Relaxed structures: SrBi2SnO6

Biaxial strain was applied to SrBi2SnO6 in the (10-10) plane. Positive strain is tensile. Indices refer to the conventional cell of the ordered crystal (R3). The atoms and the rest of the lattice relaxed, so that the only stress is the imposed one.

SrBi2SnO6 (R3), relaxed in HSE06 (VASP):
{"group": "R3", "cell": {"a": 6.0, "c": 15.239}, "sites": [["Bi", "3a", 0, 0, 0.2835], ["Bi", "3a", 0, 0, 0.7836], ["O", "9b", 0.0766, 0.3389, 0.5453], ["O", "9b", 0.0797, 0.6705, 0.054], ["Sn", "3a", 0, 0, 0.486], ["Sr", "3a", 0, 0, 0.0009]]}

SrBi2SnO6 (R3), -0.8% biaxial strain in the (10-10) plane, relaxed in HSE06 (VASP):
10
Lattice="4.9805 3.0122 1.7753 4.9807 -2.9399 1.6486 5.1605 -0.0774 -3.9396" pbc="T T T"
Sr 10.016 -2.961 -2.241
O 8.137 -1.301 -1.728
O 5.732 0.286 -1.622
O 8.092 1.777 -0.874
Sn 7.321 -0.012 -0.25
Bi 4.143 0.376 -0.262
Bi 11.579 0.227 0.117
O 6.371 -1.835 0.19
O 5.82 0.871 0.968
O 8.736 -0.466 1.166

SrBi2SnO6 (R3), -0.8% biaxial strain in the (10-10) plane, relaxed in PBEsol (VASP):
10
Lattice="4.9773 2.9574 1.7239 4.9773 -2.9606 1.7294 4.9921 0.0034 -3.495" pbc="T T T"
O 8.196 -1.173 -1.45
O 5.784 0.783 -1.347
O 8.191 1.82 -0.359
O 5.818 -1.572 -0.043
Bi 4.118 0.023 -0.024
Sn 7.274 -0.004 -0.011
Bi 11.634 0.012 -0.014
O 5.794 0.746 1.338
Sr 5 -2.945 1.738
O 8.214 -0.65 1.72

SrBi2SnO6 (R3), -0.8% biaxial strain in the (10-10) plane, relaxed in r2SCAN (VASP):
10
Lattice="4.9289 2.9921 1.7253 4.9287 -2.961 1.6722 5.0691 -0.0314 -3.798" pbc="T T T"
Sr 9.968 -2.943 -2.088
O 8.105 -1.252 -1.656
O 5.722 0.598 -1.53
O 8.098 1.803 -0.693
Sn 7.247 -0.019 -0.183
Bi 4.094 0.25 -0.182
O 6.028 -1.744 -0.026
Bi 11.523 0.117 -0.026
O 5.756 0.794 1.115
O 8.415 -0.597 1.4

SrBi2SnO6 (R3), -1.6% biaxial strain in the (10-10) plane, relaxed in HSE06 (VASP):
10
Lattice="4.9397 2.9851 1.7818 4.94 -2.9189 1.6671 5.121 -0.0712 -3.9617" pbc="T T T"
Sr 9.949 -2.929 -2.235
O 8.074 -1.282 -1.737
O 5.679 0.286 -1.622
O 8.036 1.77 -0.885
Bi 4.092 0.364 -0.262
Sn 7.267 -0.009 -0.247
Bi 11.473 0.221 0.117
O 6.33 -1.833 0.192
O 5.768 0.855 0.974
O 8.672 -0.454 1.179

SrBi2SnO6 (R3), -1.6% biaxial strain in the (10-10) plane, relaxed in PBEsol (VASP):
10
Lattice="4.9324 2.935 1.7329 4.9323 -2.9353 1.7335 4.9614 0.0006 -3.5475" pbc="T T T"
Sr 9.927 -2.906 -1.794
O 8.133 -1.159 -1.48
O 5.725 0.767 -1.364
O 8.12 1.816 -0.402
O 5.79 -1.593 -0.06
Bi 4.069 0.046 -0.041
Sn 7.219 -0.009 -0.023
Bi 11.527 0.021 -0.021
O 5.736 0.736 1.315
O 8.167 -0.652 1.704

SrBi2SnO6 (R3), -1.6% biaxial strain in the (10-10) plane, relaxed in r2SCAN (VASP):
10
Lattice="4.8917 2.9642 1.7327 4.8916 -2.941 1.6935 5.0235 -0.0235 -3.7974" pbc="T T T"
Sr 9.909 -2.911 -2.061
O 8.058 -1.225 -1.643
O 5.677 0.621 -1.515
O 8.049 1.801 -0.673
Sn 7.197 -0.019 -0.164
Bi 4.05 0.222 -0.17
O 5.951 -1.727 -0.046
Bi 11.435 0.101 -0.031
O 5.706 0.775 1.133
O 8.319 -0.604 1.449

SrBi2SnO6 (R3), -2.4% biaxial strain in the (10-10) plane, relaxed in HSE06 (VASP):
10
Lattice="4.8992 2.9601 1.7915 4.8996 -2.8958 1.6817 5.0803 -0.0692 -3.9773" pbc="T T T"
Sr 9.88 -2.9 -2.226
O 8.014 -1.256 -1.751
O 5.623 0.273 -1.615
O 7.974 1.761 -0.898
Bi 4.039 0.353 -0.25
Sn 7.214 -0.006 -0.242
Bi 11.365 0.224 0.117
O 6.295 -1.833 0.196
O 5.719 0.839 0.986
O 8.609 -0.441 1.194

SrBi2SnO6 (R3), -2.4% biaxial strain in the (10-10) plane, relaxed in PBEsol (VASP):
10
Lattice="4.8881 2.9133 1.7455 4.8881 -2.9092 1.7386 4.9295 -0.004 -3.5984" pbc="T T T"
Sr 9.862 -2.875 -1.827
O 8.071 -1.144 -1.509
O 5.669 0.75 -1.383
O 8.052 1.811 -0.441
O 5.762 -1.612 -0.071
Bi 4.019 0.062 -0.054
Sn 7.165 -0.012 -0.035
Bi 11.419 0.027 -0.025
O 5.679 0.725 1.294
O 8.117 -0.644 1.693

SrBi2SnO6 (R3), -2.4% biaxial strain in the (10-10) plane, relaxed in r2SCAN (VASP):
10
Lattice="4.8524 2.9388 1.7443 4.8525 -2.9184 1.7101 4.982 -0.0208 -3.8142" pbc="T T T"
Sr 9.846 -2.882 -2.053
O 8.004 -1.202 -1.644
O 5.628 0.627 -1.511
O 7.995 1.796 -0.67
Sn 7.144 -0.018 -0.156
Bi 4.005 0.204 -0.166
O 5.894 -1.721 -0.053
Bi 11.338 0.093 -0.031
O 5.655 0.76 1.14
O 8.242 -0.598 1.476

SrBi2SnO6 (R3), -2.4% biaxial strain in the (10-10) plane, other dimensions held, relaxed in HSE06 (VASP):
10
Lattice="4.9581 2.9278 1.7319 4.9581 -2.9278 1.7319 4.9581 0 -3.4638" pbc="T T T"
Sr 9.949 -2.904 -1.714
O 8.144 -1.176 -1.398
O 5.746 0.756 -1.315
O 8.118 1.797 -0.371
O 5.802 -1.564 -0.023
Bi 4.117 0.049 -0.005
Sn 7.24 -0.009 0.014
Bi 11.59 0.015 0.044
O 5.749 0.736 1.319
O 8.191 -0.628 1.716

SrBi2SnO6 (R3), -2.4% biaxial strain in the (10-10) plane, other dimensions held, relaxed in PBEsol (VASP):
10
Lattice="4.902 2.9113 1.7222 4.902 -2.9113 1.7222 4.902 0 -3.4443" pbc="T T T"
Sr 4.939 0.014 -3.428
O 8.091 -1.143 -1.42
O 5.691 0.776 -1.318
O 8.077 1.801 -0.327
O 5.72 -1.555 -0.032
Bi 4 0.012 -0.005
Sn 7.163 -0.004 0.009
Bi 11.417 0.007 0.008
O 5.692 0.724 1.345
O 8.111 -0.632 1.723

SrBi2SnO6 (R3), -2.4% biaxial strain in the (10-10) plane, other dimensions held, relaxed in r2SCAN (VASP):
10
Lattice="4.8951 2.9286 1.7324 4.8951 -2.9286 1.7324 4.8951 0 -3.4648" pbc="T T T"
Sr 4.945 0.016 -3.447
O 8.071 -1.159 -1.41
O 5.678 0.77 -1.314
O 8.051 1.801 -0.351
O 5.716 -1.557 -0.031
Bi 4.005 0.025 -0.002
Sn 7.156 -0.005 0.01
Bi 11.402 0.008 0.021
O 5.678 0.724 1.335
O 8.1 -0.623 1.723
